Relaxed structures: W5Ag

In W5Ag, a fraction x of the Ag atoms was replaced by Cu. Every composition used one cell of 12 atoms with 2 of these sites, and the atoms and the lattice relaxed.

W10CuAg (Immm), relaxed in PBEsol:
{"group": "Immm", "cell": {"a": 4.508, "b": 9.025, "c": 9.193}, "sites": [["Ag", "2d", 0, 0.5, 0], ["Cu", "2a", 0, 0, 0], ["W", "4h", 0, 0.2506, 0.5], ["W", "4i", 0, 0, 0.3225], ["W", "4j", 0, 0.5, 0.3322], ["W", "8l", 0, 0.2457, 0.1683]]}

W10CuAg (Immm), relaxed in r2SCAN+SOC:
{"group": "Immm", "cell": {"a": 4.525, "b": 9.075, "c": 9.25}, "sites": [["Ag", "2d", 0, 0.5, 0], ["Cu", "2a", 0, 0, 0], ["W", "4h", 0, 0.251, 0.5], ["W", "4i", 0, 0, 0.323], ["W", "4j", 0, 0.5, 0.3323], ["W", "8l", 0, 0.2456, 0.1686]]}

W10CuAg (Immm), relaxed in HSE06:
{"group": "Immm", "cell": {"a": 4.514, "b": 9.086, "c": 9.229}, "sites": [["Ag", "2d", 0, 0.5, 0], ["Cu", "2a", 0, 0, 0], ["W", "4h", 0, 0.2521, 0.5], ["W", "4i", 0, 0, 0.3224], ["W", "4j", 0, 0.5, 0.3315], ["W", "8l", 0, 0.2458, 0.1685]]}

W10CuAg (Immm), relaxed in HISS:
{"group": "Immm", "cell": {"a": 4.501, "b": 9.076, "c": 9.209}, "sites": [["Ag", "2d", 0, 0.5, 0], ["Cu", "2a", 0, 0, 0], ["W", "4h", 0, 0.2523, 0.5], ["W", "4i", 0, 0, 0.3229], ["W", "4j", 0, 0.5, 0.3316], ["W", "8l", 0, 0.2459, 0.1685]]}

W5Cu (Cmmm), relaxed in HSE06:
{"group": "Cmmm", "cell": {"a": 4.492, "b": 9.139, "c": 4.507}, "sites": [["Cu", "2a", 0, 0, 0], ["W", "2c", 0, 0.5, 0.5], ["W", "4i", 0, 0.3289, 0], ["W", "4j", 0, 0.1664, 0.5]]}

W5Cu (Cmmm), relaxed in HISS:
{"group": "Cmmm", "cell": {"a": 4.476, "b": 9.127, "c": 4.502}, "sites": [["Cu", "2a", 0, 0, 0], ["W", "2c", 0, 0.5, 0.5], ["W", "4i", 0, 0.3292, 0], ["W", "4j", 0, 0.1666, 0.5]]}
